Magnetic moments of CsCaMn4As4 (P4/mmm)

The starting structure is that of RbCaFe4As4 (P4/mmm), with Fe replaced by Mn, and Rb replaced by Cs.

VASP relaxed the atoms and the lattice in PBE, with PBE PAW potentials (Ca_pv, Mn_pv, As, Cs_sv), a 520 eV cutoff, Gaussian smearing of 0.1 eV and 7×7×2 k-points along the computed cell's own vectors. The spins are collinear and spin–orbit coupling is left out, so no moment has an orbital part. An atom's moment is the part within a sphere round it, so the atoms' moments needn't add up to the cell's. In a test, such moments on V to Ni lay typically 0.2 to 0.4 μB from measured ordered moments. In a test, a search of spin orders like the one below ended with antiparallel spins for three in four known antiferromagnets, and with parallel ones for seven in eight ferromagnets.

Computing times, on virtual CPUs of a shared server
Method | k-points | Work | Runs | Total CPU time
PBE (VASP) | 7×7×2 | 1 cell of 10 atoms, relaxed | 10 | 1.9 h
A total includes any relaxation, mostly from another method's geometry, and further runs for band edges, spin states, other properties or references, whose cells and meshes can differ.

The PBE formation energy is against the pure elements, each relaxed by the same method, and has no fitted corrections. In a test on known compounds, such values lay typically 0.05 eV per atom from measured enthalpies, and over 0.18 in one case of ten. It doesn't show whether the crystal is stable against other compounds.

The crystal is tetragonal (P4/mmm). Its 10-atom cell in JSON:
{"lattice_angstrom": [[3.9937, 0.0, 0.0], [0.0, 3.9937, 0.0], [0.0, 0.0, 13.8659]], "species": ["Ca", "Mn", "Mn", "Mn", "Mn", "As", "As", "As", "As", "Cs"], "fractional": [[0.0, 0.0, 0.0], [0.5, 0.0, 0.7808], [0.0, 0.5, 0.7808], [0.5, 0.0, 0.2192], [0.0, 0.5, 0.2192], [0.0, 0.0, 0.6762], [0.0, 0.0, 0.3238], [0.5, 0.5, 0.887], [0.5, 0.5, 0.113], [0.5, 0.5, 0.5]]}

Spin moments in μB, in the same order of atoms:
PBE: 0.00 3.22 −3.22 −3.22 3.22 0.00 0.00 0.00 0.00 0.00

Property | Method and value
Net spin moment of the 10-atom cell | PBE gives 0.00 μB
Formation energy | PBE gives −0.475 eV/atom
Volume | PBE gives 22.12 Å³ per atom

In PBE the state given has antiparallel spins that cancel, and no gap or one of under 0.1 eV. Its spins started with sizes of 4 μB on Mn. The crystal was first relaxed from a start with parallel spins, and two other patterns of signs were then tried at that geometry. The lower lay 79 meV per atom of Mn below the first state, so it was relaxed in its turn and is the one given. The first had parallel spins, with a net moment of 8.18 μB for this cell. An order that wasn't tried may lie lower. The relaxation kept the symmetry of the atoms and their starting spins. Any distortions of under 0.02 Å were then averaged out.